Relaxed structures: TiPt3SSe7

The amount of Br in TiPt3SSe7 was varied, by putting it in place of one Se atom (site 6 of 7) in cells of 24 and 12 atoms. In each cell the atoms and the lattice relaxed.

Br substituting for Se (site 6 of 7) in TiPt3SSe7 (Pm), 7.14% Br, relaxed in r2SCAN+D3(BJ) (VASP):
24
Lattice="-3.655 -6.2453 -0.037 -3.655 6.2453 0.037 -3.655 -0.078 -11.2795" pbc="T T T"
Pt -3.655 -0.052 -11.195
Pt -7.31 -0.02 -11.156
Pt -9.097 3.05 -11.166
Pt -5.523 3.05 -11.166
Se -7.31 -4.21 -9.865
Se -9.149 -1.104 -9.843
Se -5.471 -1.104 -9.843
Se -7.31 2.038 -9.849
S -5.475 -5.26 -7.185
Se -7.31 -2.116 -7.062
Se -3.655 -2.118 -7.061
S -5.49 0.985 -7.148
Pt -7.31 0.069 -5.766
Pt -3.655 0.075 -5.769
Ti -5.485 -3.454 -5.728
Ti -5.48 2.792 -5.691
Se -5.483 -1.039 -4.465
Se -5.482 5.207 -4.428
Se -7.31 2.05 -4.107
Se -3.655 2.064 -4.104
Br -3.655 -2.051 -1.483
Se -5.475 1.051 -1.263
Se -1.835 1.051 -1.263
Se -3.655 4.197 -1.269

Br substituting for Se (site 6 of 7) in TiPt3SSe7 (Pm), 7.14% Br, relaxed in PBE+D3(BJ) (VASP):
24
Lattice="-3.6676 -6.2685 -0.0205 -3.6676 6.2685 0.0205 -3.6676 -0.0522 -10.6291" pbc="T T T"
Pt -5.471 -3.182 -10.553
Pt -7.335 -0.002 -10.477
Pt -3.668 -0.035 -10.518
Pt -5.532 3.087 -10.532
Se -7.335 -4.182 -9.198
Se -9.178 -1.099 -9.179
Se -5.492 -1.099 -9.179
Se -7.335 2.093 -9.196
S -5.498 -5.245 -6.879
S -5.504 1.024 -6.859
Se -7.335 -2.135 -6.727
Se -3.668 -2.13 -6.713
Pt -7.335 0.116 -5.478
Pt -3.668 0.132 -5.464
Ti -5.502 -3.486 -5.377
Ti -5.501 2.783 -5.357
Se -5.511 -1.035 -4.184
Se -5.492 5.233 -4.164
Se -7.335 2.083 -3.767
Se -3.668 2.122 -3.753
Br -3.668 -2.045 -1.47
Se -3.668 4.214 -1.286
Se -5.495 1.028 -1.249
Se -1.84 1.028 -1.249

Br substituting for Se (site 6 of 7) in TiPt3SSe7 (Pm), 14.3% Br, relaxed in r2SCAN+D3(BJ) (VASP) (doubtful):
12
Lattice="-3.6876 0 0 0 -6.1945 -0.0333 0 0.0693 11.322" pbc="T T T"
Pt 0 -6.171 0.11
Pt -1.844 -3.141 0.215
Se 0 -4.128 1.445
Se -1.844 -1.027 1.485
S -1.844 -5.133 4.081
Se 0 -2.036 4.218
Pt 0 -6.039 5.458
Ti -1.844 -3.354 5.565
Se -1.844 -0.933 6.799
Se 0 -4.085 7.139
Br 0 -1.898 9.764
Se -1.844 -5.07 10.097

Br substituting for Se (site 6 of 7) in TiPt3SSe7 (Pm), 14.3% Br, relaxed in PBE+D3(BJ) (VASP):
12
Lattice="-3.6778 0 0 0 -6.2257 -0.0419 0 0.0883 10.7732" pbc="T T T"
Pt 0 -6.164 0.154
Pt -1.839 -3.099 0.162
Se 0 -4.084 1.475
Se -1.839 -1.021 1.506
S -1.839 -5.142 3.747
Se 0 -2.078 3.936
Pt 0 -6.046 5.132
Ti -1.839 -3.422 5.291
Se -1.839 -0.974 6.469
Se 0 -4.112 6.876
Br 0 -1.918 9.275
Se -1.839 -5.079 9.549
